Relaxed structures: SrMg2Au4Al

One point defect at a time was put into SrMg2Au4Al: Mg vacancy; Al-on-Au antisite (13-fold site); Al interstitial. The perfect cell has 32 atoms. Its lattice was held, and the atoms relaxed.

A neutral Mg vacancy in SrMg2Au4Al (R-3m), 32-atom cell, relaxed in r2SCAN:
{"group": "R3m", "cell": {"a": 9.046, "c": 28.032}, "sites": [["Al", "3a", 0, 0, 0.4973], ["Al", "9b", 0.0003, 0.5002, 0.5012], ["Au", "3a", 0, 0, 0.1441], ["Au", "3a", 0, 0, 0.4029], ["Au", "3a", 0, 0, 0.592], ["Au", "3a", 0, 0, 0.8493], ["Au", "9b", 0.002, 0.501, 0.5963], ["Au", "9b", 0.0081, 0.5041, 0.4078], ["Au", "9b", 0.1673, 0.3346, 0.4664], ["Au", "9b", 0.1675, 0.335, 0.1983], ["Mg", "3a", 0, 0, 0.2414], ["Mg", "9b", 0.0037, 0.5019, 0.7641], ["Mg", "9b", 0.17, 0.3401, 0.5675], ["Sr", "3a", 0, 0, 0.0031], ["Sr", "9b", 0.1716, 0.3432, 0.3345]]}

A neutral Mg vacancy in SrMg2Au4Al (R-3m), 32-atom cell, relaxed in PBEsol:
{"group": "R3m", "cell": {"a": 9.048, "c": 27.358}, "sites": [["Al", "3a", 0, 0, 0.5046], ["Al", "9b", 0.0006, 0.5003, 0.4978], ["Au", "3a", 0, 0, 0.1521], ["Au", "3a", 0, 0, 0.4092], ["Au", "3a", 0, 0, 0.6], ["Au", "3a", 0, 0, 0.8564], ["Au", "9b", 0.001, 0.5005, 0.1343], ["Au", "9b", 0.0019, 0.5009, 0.8682], ["Au", "9b", 0.1676, 0.3352, 0.7352], ["Au", "9b", 0.1714, 0.3429, 0.9255], ["Mg", "3a", 0, 0, 0.7558], ["Mg", "9b", 0.0082, 0.5041, 0.7646], ["Mg", "9b", 0.1682, 0.3363, 0.5713], ["Sr", "3a", 0, 0, 0.9964], ["Sr", "9b", 0.0144, 0.5072, 0.9989]]}

A neutral Al-on-Au antisite (13-fold site) in SrMg2Au4Al (R-3m), 32-atom cell, relaxed in r2SCAN:
{"group": "R3m", "cell": {"a": 9.046, "c": 28.032}, "sites": [["Al", "3a", 0, 0, 0.5012], ["Al", "3a", 0, 0, 0.8706], ["Al", "9b", 0.1694, 0.3387, 0.83], ["Au", "3a", 0, 0, 0.1363], ["Au", "3a", 0, 0, 0.4064], ["Au", "3a", 0, 0, 0.5993], ["Au", "9b", 0.0104, 0.5052, 0.5907], ["Au", "9b", 0.1669, 0.3339, 0.1968], ["Au", "9b", 0.1674, 0.3349, 0.7353], ["Au", "9b", 0.1727, 0.3455, 0.4737], ["Mg", "3a", 0, 0, 0.2375], ["Mg", "3a", 0, 0, 0.7614], ["Mg", "9b", 0.0124, 0.5062, 0.2396], ["Mg", "9b", 0.1675, 0.335, 0.0967], ["Sr", "3a", 0, 0, 0.9994], ["Sr", "9b", 0.0066, 0.5033, 0.9999]]}

A neutral Al-on-Au antisite (13-fold site) in SrMg2Au4Al (R-3m), 32-atom cell, relaxed in PBEsol:
{"group": "R3m", "cell": {"a": 9.048, "c": 27.358}, "sites": [["Al", "3a", 0, 0, 0.1293], ["Al", "3a", 0, 0, 0.4964], ["Al", "9b", 0.0066, 0.5033, 0.5043], ["Au", "3a", 0, 0, 0.3972], ["Au", "3a", 0, 0, 0.5924], ["Au", "3a", 0, 0, 0.8657], ["Au", "9b", 0.0005, 0.5003, 0.1356], ["Au", "9b", 0.0013, 0.5007, 0.5998], ["Au", "9b", 0.0113, 0.5057, 0.8602], ["Au", "9b", 0.1716, 0.3431, 0.7423], ["Mg", "3a", 0, 0, 0.2418], ["Mg", "3a", 0, 0, 0.7623], ["Mg", "9b", 0.0012, 0.5006, 0.2382], ["Mg", "9b", 0.1732, 0.3464, 0.0912], ["Sr", "3a", 0, 0, 0.0007], ["Sr", "9b", 0.1722, 0.3445, 0.3333]]}

A neutral Al interstitial in SrMg2Au4Al (R-3m), 32-atom cell, relaxed in r2SCAN:
{"group": "R3m", "cell": {"a": 9.046, "c": 28.032}, "sites": [["Al", "3a", 0, 0, 0.3094], ["Al", "3a", 0, 0, 0.4925], ["Al", "9b", 0.0152, 0.5076, 0.5042], ["Au", "3a", 0, 0, 0.122], ["Au", "3a", 0, 0, 0.3978], ["Au", "3a", 0, 0, 0.5882], ["Au", "3a", 0, 0, 0.8828], ["Au", "9b", 0.0047, 0.5023, 0.1326], ["Au", "9b", 0.0048, 0.5024, 0.4081], ["Au", "9b", 0.1696, 0.3392, 0.1918], ["Au", "9b", 0.1827, 0.3653, 0.9328], ["Mg", "3a", 0, 0, 0.215], ["Mg", "3a", 0, 0, 0.775], ["Mg", "9b", 0.0011, 0.5005, 0.2348], ["Mg", "9b", 0.169, 0.338, 0.0917], ["Sr", "3a", 0, 0, 0.9996], ["Sr", "9b", 0.1881, 0.3762, 0.3357]]}

A neutral Al interstitial in SrMg2Au4Al (R-3m), 32-atom cell, relaxed in PBEsol:
33
Lattice="-4.5241 7.8359 0 -9.0481 0 0 0 5.2239 9.1192" pbc="T T T"
Sr -4.524 7.813 0.006
Al -9.048 5.202 0.61
Au -9.048 2.843 1.791
Au -11.091 6.38 1.795
Au -7.005 6.38 1.795
Au -4.524 2.589 2.081
Mg -4.524 5.219 2.578
Mg -11.323 9.109 2.575
Mg -6.773 9.109 2.575
Mg -9.048 5.201 3.23
Au -4.524 7.815 3.304
Au -6.733 3.864 3.774
Au -2.315 3.864 3.774
Au -9.048 7.873 3.787
Al -6.699 6.558 4.43
Al -2.349 6.558 4.43
Al -4.524 10.325 4.425
Al -9.048 10.427 4.686
Au -4.524 5.163 5.445
Au -11.276 9.141 5.442
Au -6.82 9.141 5.442
Au -9.048 5.213 5.816
Mg -4.524 7.816 6.206
Mg -6.759 3.882 6.602
Mg -2.29 3.882 6.602
Mg -9.048 7.856 6.617
Au -6.755 6.529 7.062
Au -2.293 6.529 7.062
Au -4.524 10.393 7.058
Au -9.048 10.435 7.281
Sr -4.524 5.528 9.023
Sr -6.502 8.96 9.024
Sr -2.546 8.96 9.024
